Relaxed structures: TiPt3

In TiPt3, one Ti atom in 8 was replaced by Cr or Ru. All runs used one cell of 32 atoms, in which the atoms and the lattice relaxed.

TiPt3 (Pm-3m), relaxed in LDA (our DFT code):
{"group": "Pm-3m", "cell": {"a": 3.873}, "sites": [["Pt", "3c", 0, 0.5, 0.5], ["Ti", "1a", 0, 0, 0]]}

TiPt3 (Pm-3m), relaxed in HSE12s (our DFT code):
{"group": "Pm-3m", "cell": {"a": 3.902}, "sites": [["Pt", "3c", 0, 0.5, 0.5], ["Ti", "1a", 0, 0, 0]]}

Cr substituting for Ti in TiPt3 (Pm-3m), 1 in 8, spin-polarized, relaxed in r2SCAN (our DFT code):
{"group": "Pm-3m", "cell": {"a": 7.838}, "sites": [["Cr", "1a", 0, 0, 0], ["Pt", "12i", 0, 0.2521, 0.2521], ["Pt", "12j", 0.2503, 0.2503, 0.5], ["Ti", "1b", 0.5, 0.5, 0.5], ["Ti", "3c", 0, 0.5, 0.5], ["Ti", "3d", 0, 0, 0.5]]}

Cr substituting for Ti in TiPt3 (Pm-3m), 1 in 8, spin-polarized, relaxed in PBEsol (GPAW):
{"group": "Pm-3m", "cell": {"a": 7.796}, "sites": [["Cr", "1a", 0, 0, 0], ["Pt", "12i", 0, 0.2512, 0.2512], ["Pt", "12j", 0.2502, 0.2502, 0.5], ["Ti", "1b", 0.5, 0.5, 0.5], ["Ti", "3c", 0, 0.5, 0.5], ["Ti", "3d", 0, 0, 0.5]]}

Cr substituting for Ti in TiPt3 (Pm-3m), 1 in 8, spin-polarized, relaxed in LDA (our DFT code):
{"group": "Pm-3m", "cell": {"a": 7.739}, "sites": [["Cr", "1a", 0, 0, 0], ["Pt", "12i", 0, 0.2509, 0.2509], ["Pt", "12j", 0.2501, 0.2501, 0.5], ["Ti", "1b", 0.5, 0.5, 0.5], ["Ti", "3c", 0, 0.5, 0.5], ["Ti", "3d", 0, 0, 0.5]]}

Cr substituting for Ti in TiPt3 (Pm-3m), 1 in 8, spin-polarized, relaxed in HSE06 (our DFT code):
{"group": "Pm-3m", "cell": {"a": 7.817}, "sites": [["Cr", "1a", 0, 0, 0], ["Pt", "12i", 0, 0.2528, 0.2528], ["Pt", "12j", 0.2505, 0.2505, 0.5], ["Ti", "1b", 0.5, 0.5, 0.5], ["Ti", "3c", 0, 0.5, 0.5], ["Ti", "3d", 0, 0, 0.5]]}

Cr substituting for Ti in TiPt3 (Pm-3m), 1 in 8, spin-polarized, relaxed in HSE12s (our DFT code):
{"group": "Pm-3m", "cell": {"a": 7.803}, "sites": [["Cr", "1a", 0, 0, 0], ["Pt", "12i", 0, 0.2532, 0.2532], ["Pt", "12j", 0.2506, 0.2506, 0.5], ["Ti", "1b", 0.5, 0.5, 0.5], ["Ti", "3c", 0, 0.5, 0.5], ["Ti", "3d", 0, 0, 0.5]]}

Ru substituting for Ti in TiPt3 (Pm-3m), 1 in 8, spin-polarized, relaxed in r2SCAN (our DFT code):
{"group": "Pm-3m", "cell": {"a": 7.847}, "sites": [["Pt", "12i", 0, 0.2523, 0.2523], ["Pt", "12j", 0.2506, 0.2506, 0.5], ["Ru", "1a", 0, 0, 0], ["Ti", "1b", 0.5, 0.5, 0.5], ["Ti", "3c", 0, 0.5, 0.5], ["Ti", "3d", 0, 0, 0.5]]}

Ru substituting for Ti in TiPt3 (Pm-3m), 1 in 8, spin-polarized, relaxed in PBEsol (GPAW):
{"group": "Pm-3m", "cell": {"a": 7.804}, "sites": [["Pt", "12i", 0, 0.2515, 0.2515], ["Pt", "12j", 0.2504, 0.2504, 0.5], ["Ru", "1a", 0, 0, 0], ["Ti", "1b", 0.5, 0.5, 0.5], ["Ti", "3c", 0, 0.5, 0.5], ["Ti", "3d", 0, 0, 0.5]]}

Ru substituting for Ti in TiPt3 (Pm-3m), 1 in 8, spin-polarized, relaxed in LDA (our DFT code):
{"group": "Pm-3m", "cell": {"a": 7.747}, "sites": [["Pt", "12i", 0, 0.2514, 0.2514], ["Pt", "12j", 0.2504, 0.2504, 0.5], ["Ru", "1a", 0, 0, 0], ["Ti", "1b", 0.5, 0.5, 0.5], ["Ti", "3c", 0, 0.5, 0.5], ["Ti", "3d", 0, 0, 0.5]]}

Ru substituting for Ti in TiPt3 (Pm-3m), 1 in 8, spin-polarized, relaxed in HSE06 (our DFT code):
{"group": "Pm-3m", "cell": {"a": 7.826}, "sites": [["Pt", "12i", 0, 0.2526, 0.2526], ["Pt", "12j", 0.2507, 0.2507, 0.5], ["Ru", "1a", 0, 0, 0], ["Ti", "1b", 0.5, 0.5, 0.5], ["Ti", "3c", 0, 0.5, 0.5], ["Ti", "3d", 0, 0, 0.5]]}

Ru substituting for Ti in TiPt3 (Pm-3m), 1 in 8, spin-polarized, relaxed in HSE12s (our DFT code):
{"group": "Pm-3m", "cell": {"a": 7.813}, "sites": [["Pt", "12i", 0, 0.2529, 0.2529], ["Pt", "12j", 0.2507, 0.2507, 0.5], ["Ru", "1a", 0, 0, 0], ["Ti", "1b", 0.5, 0.5, 0.5], ["Ti", "3c", 0, 0.5, 0.5], ["Ti", "3d", 0, 0, 0.5]]}
